Relaxed structures: Cu3AsS4

In Cu3AsS4, a fraction x of the As atoms was replaced by Bi. Every composition used one cell of 16 atoms with 2 of these sites, and the atoms and the lattice relaxed.

Cu3AsS4 (P-43m), relaxed in optPBE-vdW (VASP):
{"group": "P-43m", "cell": {"a": 5.36}, "sites": [["As", "1a", 0, 0, 0], ["Cu", "3c", 0, 0.5, 0.5], ["S", "4e", 0.2555, 0.2555, 0.2555]]}

Cu6BiAsS8 (F-43m), relaxed in PBEsol (GPAW):
{"group": "F-43m", "cell": {"a": 10.667}, "sites": [["As", "4b", 0, 0, 0.5], ["Bi", "4a", 0, 0, 0], ["Cu", "24g", 0.002, 0.25, 0.25], ["S", "16e", 0.129, 0.129, 0.371], ["S", "16e", 0.1381, 0.1381, 0.8619]]}

Cu6BiAsS8 (F-43m), relaxed in optPBE-vdW (VASP):
{"group": "F-43m", "cell": {"a": 10.904}, "sites": [["As", "4b", 0, 0, 0.5], ["Bi", "4a", 0, 0, 0], ["Cu", "24g", 0.0016, 0.25, 0.25], ["S", "16e", 0.1287, 0.1287, 0.3713], ["S", "16e", 0.1374, 0.1374, 0.8626]]}

Cu3BiS4 (P-43m), relaxed in optPBE-vdW (VASP):
{"group": "P-43m", "cell": {"a": 5.534}, "sites": [["Bi", "1a", 0, 0, 0], ["Cu", "3c", 0, 0.5, 0.5], ["S", "4e", 0.275, 0.275, 0.275]]}
